Relaxed structures: AgSn

Films of AgSn with (100) faces were cut to different thicknesses. Each has the bulk's composition, and bare surfaces. The in-plane lattice was held at the bulk's, and all atoms relaxed.

AgSn (I4/m), relaxed in r2SCAN+D3(BJ)-ATM:
{"group": "I4/m", "cell": {"a": 10.661, "c": 3.12}, "sites": [["Ag", "8h", 0.0965, 0.3748, 0], ["Sn", "8h", 0.1031, 0.825, 0]]}

The (100) surface of AgSn (I4/m), 5.3 Å film, relaxed in r2SCAN:
8
Lattice="3.1469 0 0 0 10.7068 0 0 0 16.7642" pbc="T T F"
Sn 1.573 3.876 6.725
Ag 0 9.361 6.977
Sn 1.573 6.906 7.119
Ag 1.573 1.027 7.369
Ag 1.573 9.68 9.396
Sn 1.573 3.801 9.646
Ag 0 1.346 9.787
Sn 1.573 6.831 10.039

The (100) surface of AgSn (I4/m), 5.3 Å film, relaxed in PBEsol:
8
Lattice="3.1042 0 0 0 10.613 0 0 0 16.7642" pbc="T T F"
Sn 1.552 3.808 6.736
Ag 0 9.284 7.009
Sn 1.552 6.856 7.11
Ag 1.552 1.031 7.387
Ag 1.552 9.582 9.378
Sn 1.552 3.757 9.655
Ag 0 1.329 9.755
Sn 1.552 6.805 10.029

The (100) surface of AgSn (I4/m), 15.9 Å film, relaxed in r2SCAN:
24
Lattice="3.1469 0 0 0 10.7068 0 0 0 27.3769" pbc="T T F"
Sn 1.573 3.862 6.554
Ag 0 9.339 6.991
Sn 1.573 6.898 7.235
Ag 1.573 0.967 7.344
Ag 1.573 9.255 9.318
Sn 1.573 3.292 9.453
Ag 0 0.908 9.762
Sn 1.573 6.312 10.199
Sn 0 9.439 11.727
Ag 1.573 4.181 12.324
Sn 0 1.767 12.667
Ag 0 6.555 12.664
Ag 0 4.152 14.713
Sn 0 8.94 14.709
Ag 1.573 6.526 15.052
Sn 0 1.268 15.649
Sn 1.573 4.395 17.178
Ag 0 9.799 17.615
Sn 1.573 7.414 17.924
Ag 1.573 1.452 18.059
Ag 1.573 9.74 20.033
Sn 1.573 3.809 20.142
Ag 0 1.368 20.386
Sn 1.573 6.845 20.823

The (100) surface of AgSn (I4/m), 15.9 Å film, relaxed in PBEsol:
24
Lattice="3.1042 0 0 0 10.613 0 0 0 27.3769" pbc="T T F"
Sn 1.552 3.547 6.702
Ag 0 9.053 7.011
Sn 1.552 6.639 7.336
Ag 1.552 0.771 7.396
Ag 1.552 9.118 9.331
Sn 1.552 3.211 9.625
Ag 0 0.823 9.773
Sn 1.552 6.395 10.314
Sn 0 9.3 11.769
Ag 1.552 4.243 12.285
Sn 0 1.806 12.538
Ag 0 6.568 12.758
Ag 0 4.045 14.619
Sn 0 8.807 14.838
Ag 1.552 6.37 15.092
Sn 0 1.313 15.608
Sn 1.552 4.218 17.062
Ag 0 9.79 17.604
Sn 1.552 7.402 17.752
Ag 1.552 1.495 18.046
Sn 1.552 3.974 20.041
Ag 1.552 9.842 19.981
Ag 0 1.56 20.365
Sn 1.552 7.066 20.675

The (100) surface of AgSn (I4/m), 15.9 Å film, relaxed in r2SCAN+D3(BJ)-ATM:
24
Lattice="3.1207 0 0 0 10.6611 0 0 0 27.3769" pbc="T T F"
Sn 1.56 3.801 6.562
Ag 0 9.277 6.999
Sn 1.56 6.834 7.259
Ag 1.56 0.95 7.371
Ag 1.56 9.217 9.331
Sn 1.56 3.3 9.468
Ag 0 0.914 9.788
Sn 1.56 6.313 10.22
Sn 0 9.403 11.743
Ag 1.56 4.18 12.312
Sn 0 1.766 12.666
Ag 0 6.545 12.682
Ag 0 4.116 14.695
Sn 0 8.895 14.71
Ag 1.56 6.481 15.065
Sn 0 1.258 15.634
Sn 1.56 4.348 17.157
Ag 0 9.747 17.588
Sn 1.56 7.361 17.909
Ag 1.56 1.444 18.046
Ag 1.56 9.711 20.006
Sn 1.56 3.827 20.118
Ag 0 1.385 20.377
Sn 1.56 6.86 20.815
